Relaxed structures: MgHfO3

In MgHfO3, every Mg atom was replaced by Zn, Sr or Cd. Each began in the structure of MgHfO3, and the atoms and the lattice relaxed within its symmetry.

SrHfO3 (R-3), relaxed in r2SCAN:
{"group": "R-3", "cell": {"a": 5.648, "c": 16.067}, "sites": [["Hf", "6c", 0, 0, 0.3456], ["O", "18f", 0.0153, 0.406, 0.9265], ["Sr", "6c", 0, 0, 0.134]]}

CdHfO3 (R-3), held on the lattice of MgHfO3, relaxed in r2SCAN:
{"group": "R-3", "cell": {"a": 5.303, "c": 14.12}, "sites": [["Cd", "6c", 0, 0, 0.1323], ["Hf", "6c", 0, 0, 0.3528], ["O", "18f", 0.0254, 0.3885, 0.9196]]}

CdHfO3 (R-3), held on the lattice of MgHfO3, relaxed in PBEsol:
{"group": "R-3", "cell": {"a": 5.301, "c": 14.09}, "sites": [["Cd", "6c", 0, 0, 0.1317], ["Hf", "6c", 0, 0, 0.3529], ["O", "18f", 0.0261, 0.6373, 0.9195]]}
